Monoclinic GdTlW2O8 from first principles

The starting structure is Materials Project mp-1212540.

VASP relaxed the atoms and the lattice in PBE+U, with PBE PAW potentials (O, Gd, W_sv, Tl_d), a 520 eV cutoff, Gaussian smearing of 0.05 eV, U = 6.2 eV on W d, U = 6 eV on Gd f and 4×4×4 k-points along the computed cell's own vectors. The spins are collinear and spin–orbit coupling is left out, so no moment has an orbital part. An atom's moment is the part within a sphere round it, so the atoms' moments needn't add up to the cell's. In a test, a search of spin orders like the one below ended with antiparallel spins for three in four known antiferromagnets, and with parallel ones for seven in eight ferromagnets.

Computing times, on virtual CPUs of a shared server
Method | k-points | Work | Runs | Total CPU time
PBE+U (VASP) | 4×4×4 | 1 cell of 24 atoms, relaxed | 4 | 10 h
A total includes any relaxation, mostly from another method's geometry, and further runs for band edges, spin states, other properties or references, whose cells and meshes can differ.

The PBE+U formation energy is against the pure elements, each relaxed by the same method but with no U on W. It includes the fitted corrections of Wang et al. (2021) that the Materials Project uses: −0.687 eV for each O and −4.438 eV for each W. In a test on known compounds, such values lay typically 0.05 eV per atom from measured enthalpies, and over 0.18 in one case of ten. It doesn't show whether the crystal is stable against other compounds.

Property | Method and value
Net spin moment of the 24-atom cell | PBE+U gives 14.00 μB
Formation energy | PBE+U gives −2.506 eV/atom
Volume | PBE+U gives 14.31 Å³ per atom

In PBE+U the state given has parallel spins, and a gap at the computed k-points. Its spins started with sizes of 7 μB on Gd and 0.6 μB on W. The crystal was first relaxed from a start with parallel spins, and one other pattern of signs was then tried at that geometry. The first state is the one given. The other had antiparallel spins that cancel, and lay within 1 meV per atom of Gd of it, above or below. So small a difference leaves the true order open. The relaxation kept the symmetry of the atoms and their starting spins. Any distortions of under 0.02 Å were then averaged out.

The crystal is monoclinic, C2/c (No. 15), with a = 11.109 Å, b = 10.842 Å, c = 7.488 Å, β = 130.4°. These and the sites are of the conventional cell, and the computed one has 24 atoms.

Element | Site | Position | Spin moment in PBE+U (μB)
O | 8f | 0.3145, 0.0609, 0.0610 | 0.00
O | 8f | 0.2109, 0.1510, 0.6261 | −0.01
O | 8f | 0.0161, 0.3910, 0.4652 | −0.01
O | 8f | 0.1400, 0.0938, 0.1955 | −0.01
Gd | 4e | 0, 0.2232, 1/4 | 6.84
W | 8f | 0.1939, 0.4947, 0.2095 | 0.00
Tl | 4e | 0, 0.2130, 3/4 | 0.00